Relaxed structures: Pt2Cu3Au3

In Pt2Cu3Au3, every Pt atom was replaced by Co, Ni or Pd. Each began in the structure of Pt2Cu3Au3, and the atoms and the lattice relaxed within its symmetry.

Pt2Cu3Au3 (P2/m), relaxed in r2SCAN (VASP):
{"group": "P2/m", "cell": {"a": 4.686, "b": 2.784, "c": 9.244, "beta": 97.1}, "sites": [["Au", "1f", 0, 0.5, 0.5], ["Au", "2m", 0.281, 0, 0.7449], ["Cu", "1g", 0.5, 0, 0.5], ["Cu", "2n", 0.2245, 0.5, 0.2431], ["Pt", "1a", 0, 0, 0], ["Pt", "1e", 0.5, 0.5, 0]]}

Pt2Cu3Au3 (P2/m), relaxed in PBEsol (VASP):
{"group": "P2/m", "cell": {"a": 4.663, "b": 2.763, "c": 9.15, "beta": 97.7}, "sites": [["Au", "1f", 0, 0.5, 0.5], ["Au", "2m", 0.2765, 0, 0.7455], ["Cu", "1g", 0.5, 0, 0.5], ["Cu", "2n", 0.2291, 0.5, 0.2452], ["Pt", "1a", 0, 0, 0], ["Pt", "1e", 0.5, 0.5, 0]]}

Co2Cu3Au3 (P2/m), spin-polarized, relaxed in PBEsol (VASP):
{"group": "P2/m", "cell": {"a": 4.468, "b": 2.732, "c": 8.959, "beta": 98.39}, "sites": [["Au", "1f", 0, 0.5, 0.5], ["Au", "2m", 0.281, 0, 0.7621], ["Co", "1a", 0, 0, 0], ["Co", "1e", 0.5, 0.5, 0], ["Cu", "1g", 0.5, 0, 0.5], ["Cu", "2n", 0.2223, 0.5, 0.2338]]}

Ni2Cu3Au3 (P2/m), spin-polarized, relaxed in r2SCAN (VASP):
{"group": "P2/m", "cell": {"a": 4.492, "b": 2.771, "c": 8.946, "beta": 98.32}, "sites": [["Au", "1f", 0, 0.5, 0.5], ["Au", "2m", 0.2857, 0, 0.7639], ["Cu", "1g", 0.5, 0, 0.5], ["Cu", "2n", 0.2178, 0.5, 0.2309], ["Ni", "1a", 0, 0, 0], ["Ni", "1e", 0.5, 0.5, 0]]}

Ni2Cu3Au3 (P2/m), spin-polarized, relaxed in PBEsol (VASP):
{"group": "P2/m", "cell": {"a": 4.482, "b": 2.74, "c": 8.861, "beta": 98.61}, "sites": [["Au", "1f", 0, 0.5, 0.5], ["Au", "2m", 0.2813, 0, 0.7634], ["Cu", "1g", 0.5, 0, 0.5], ["Cu", "2n", 0.2224, 0.5, 0.2324], ["Ni", "1a", 0, 0, 0], ["Ni", "1e", 0.5, 0.5, 0]]}

Pd2Cu3Au3 (P2/m), relaxed in PBEsol (VASP):
{"group": "P2/m", "cell": {"a": 4.628, "b": 2.788, "c": 9.063, "beta": 98.43}, "sites": [["Au", "1f", 0, 0.5, 0.5], ["Au", "2m", 0.2757, 0, 0.7494], ["Cu", "1g", 0.5, 0, 0.5], ["Cu", "2n", 0.2308, 0.5, 0.2452], ["Pd", "1a", 0, 0, 0], ["Pd", "1e", 0.5, 0.5, 0]]}

Ni2Cu3Au3 (P2/m), held on the lattice of Pt2Cu3Au3, spin-polarized, relaxed in r2SCAN (VASP):
{"group": "P2/m", "cell": {"a": 4.687, "b": 2.784, "c": 9.243, "beta": 97.1}, "sites": [["Au", "1f", 0, 0.5, 0.5], ["Au", "2m", 0.2902, 0, 0.7658], ["Cu", "1g", 0.5, 0, 0.5], ["Cu", "2n", 0.2124, 0.5, 0.227], ["Ni", "1a", 0, 0, 0], ["Ni", "1e", 0.5, 0.5, 0]]}

Ni2Cu3Au3 (P2/m), held on the lattice of Pt2Cu3Au3, spin-polarized, relaxed in PBEsol (VASP):
{"group": "P2/m", "cell": {"a": 4.662, "b": 2.763, "c": 9.151, "beta": 97.71}, "sites": [["Au", "1f", 0, 0.5, 0.5], ["Au", "2m", 0.2819, 0, 0.7644], ["Cu", "1g", 0.5, 0, 0.5], ["Cu", "2n", 0.2204, 0.5, 0.2284], ["Ni", "1a", 0, 0, 0], ["Ni", "1e", 0.5, 0.5, 0]]}
